Relaxed structures: Ge2SSe

In a sheet of Ge2SSe, every Ge atom was replaced by Cd, Sn or Pb. Each began in the structure of Ge2SSe, and the atoms and the in-plane lattice relaxed within its symmetry.

A sheet of Sn2SSe, relaxed in PBEsol:
4
Lattice="-4.2294 0 0 0 -4.1331 0 0 0 15.6463" pbc="T T F"
Sn -2.87 -2.067 6.495
Se -0.874 0 6.585
S -3.007 -2.067 9.054
Sn -0.595 0 9.257

A sheet of Pb2SSe, relaxed in PBEsol:
4
Lattice="-4.2537 0 0 0 -4.2556 0 0 0 15.9082" pbc="T T F"
Pb -2.913 -2.128 6.627
Se -0.796 0 6.61
S -2.931 -2.128 9.299
Pb -0.748 0 9.388

A sheet of Sn2SSe, held on the lattice of Ge2SSe, relaxed in PBEsol:
4
Lattice="-4.0621 0 0 0 -3.8457 0 0 0 15.7375" pbc="T T F"
Sn -2.83 -1.923 6.198
Se -0.835 0 6.825
S -2.824 -1.923 8.819
Sn -0.566 0 9.491
